Crystal record: TiNbRu2Al4 (P-4m2)

This crystal was built from TiTaRu2Al4 (P-4m2; itself made from TiTaAl6 by substitution) by replacing Ta by Nb.

How was it computed?
PBE: plane-wave DFT (GPAW), gave the structure
PET-OMAD-S: machine-learned potential, relaxed for itself

Computing times, on virtual CPUs of a shared server
Method | k-points | One run
PBE (GPAW) | 9×9×6 | 2.3 min on 2 CPUs
PET-OMAD-S | n/a | under 1 s on 1 CPU
One run is the wall time to compute the 8-atom cell from scratch, at fixed geometry with those k-points, plus any analysis of its bands, orbitals and charges, which differs between methods.

The cell's proportions changed by 27% as it relaxed. A machine-learned potential finds that this structure, once disturbed, distorts and gains at least 18 meV per atom. The density of states is a broadened average over interpolated bands, and can be 20% or more from the value at the Fermi level itself.

Where are the atoms?
{"space_group": "P-4m2 (No. 115)", "abc_angstrom": [4.05, 4.05, 7.341], "angles": [90, 90, 90], "sites": [["Al", "1b", 0.5, 0.5, 0], ["Al", "1d", 0, 0, 0.5], ["Al", "2g", 0.5, 0, 0.254], ["Ti", "1c", 0.5, 0.5, 0.5], ["Ru", "2g", 0, 0.5, 0.2592], ["Nb", "1a", 0, 0, 0]]}

What is known of its stability?
At 0 K, PET-OMAD-S finds it unstable, with imaginary vibration in a supercell of 64 atoms (down to 79i cm⁻¹).

What does the calculation predict?
Property | Method and value
Formation energy (eV/atom) | PBE gives −0.438, PET-OMAD-S gives −0.436
Volume per atom (Å³) | PBE gives 15.05, PET-OMAD-S gives 14.64
Bulk modulus (GPa) | PET-OMAD-S gives 153
Density of states at E_F (states/eV per atom) | PBE gives 0.39

It has no band gap in PBE, and the states at the Fermi level are mainly Ru d and Nb d.